Sr2AuAs (R3m)

This crystal was built from Ba2AuAs (R3m) by replacing Ba by Sr.

How was it computed?
VASP relaxed the cell in r2SCAN, with PBE PAW potentials (As, Sr_sv, Au), a 520 eV cutoff, Gaussian smearing of 0.02 eV. That geometry also served for G0W0@r2SCAN (VASP).

Computing times, on virtual CPUs of a shared Intel Xeon server
Method | k-points | One run
r2SCAN (VASP) | 7×7×7 | not given
r2SCAN+D3(BJ) (GPAW) | 7×7×7 | 13 min on 2 CPUs
mTASK (VASP) | 7×7×7 | not given
SCAN0 (VASP) | 4×4×4 | not given
HSE06 (VASP) | 4×4×4 | not given
G0W0@r2SCAN (VASP) | 4×4×4 | not given
evGW0@r2SCAN (VASP) | 4×4×4 | not given
One run is the wall time to compute the 4-atom cell from scratch, at fixed geometry with those k-points, plus any analysis of its bands, orbitals and charges, which differs between methods.

The G0W0@r2SCAN gap is rough, as its basis and k-mesh aren't fully converged. A mobility here is the drift mobility that phonons alone allow, with no impurities, defects or alloy disorder; a Hall mobility can be 0.6 to 2 times that. It is from the Boltzmann equation at the r2SCAN geometry, with bands fitted to a separate HSE06 run and spin–orbit coupling added. The phonons and couplings are PBEsol's, as the program for them takes no meta-GGA. The phonons are adjusted to match the speeds of sound and zone-centre vibrations of r2SCAN (VASP), and PBEsol's permittivity is lowered by a rule tuned to measured ones. In tests with r2SCAN the mobility was 0.7 to 1.2 times the highest measured one for the purest crystals (Si, Ge, GaAs and InP). Across 33 crystals this ratio was typically 1.3, as it was with PBEsol, and between 0.8 and 5 in four cases out of five. A change of under about 10% can be numerical.

Where are the atoms?
The crystal is trigonal (R3m). Its primitive cell in fractional coordinates:
a, b, c = 4.526, 4.526, 7.933 Å; α, β, γ = 90°, 106.57°, 120°
As 0.8143 0.4071 0.2214
Sr 0.0032 0.0016 0.0048
Sr 0.6221 0.811 0.4331
Au 0.1446 0.5723 0.7169

What does the calculation predict?
Property | Method and value
Band gap (eV) | r2SCAN gives 0.47, G0W0@r2SCAN gives 0.81
Formation energy (eV/atom) | r2SCAN gives −1.036
Volume per atom (Å³) | r2SCAN gives 33.22
Electron mobility at 300 K (mean over directions), in cm²/(V s) | r2SCAN gives 101

In r2SCAN the gap is indirect; the valence edge is mainly As p and Sr d; the conduction edge is mainly Au p and Sr d. The self-consistent evGW0@r2SCAN in the program VASP gives a band gap of 0.81 eV. SCAN0 typically makes a semiconductor's gap 0.7 eV too wide. The hybrid SCAN0 in the program VASP disagrees on the band gap, giving 1.44 eV. mTASK in the program VASP disagrees on the band gap, giving 1.29 eV.

What is known of its stability?
At 0 K, r2SCAN finds no imaginary vibration at the zone centre.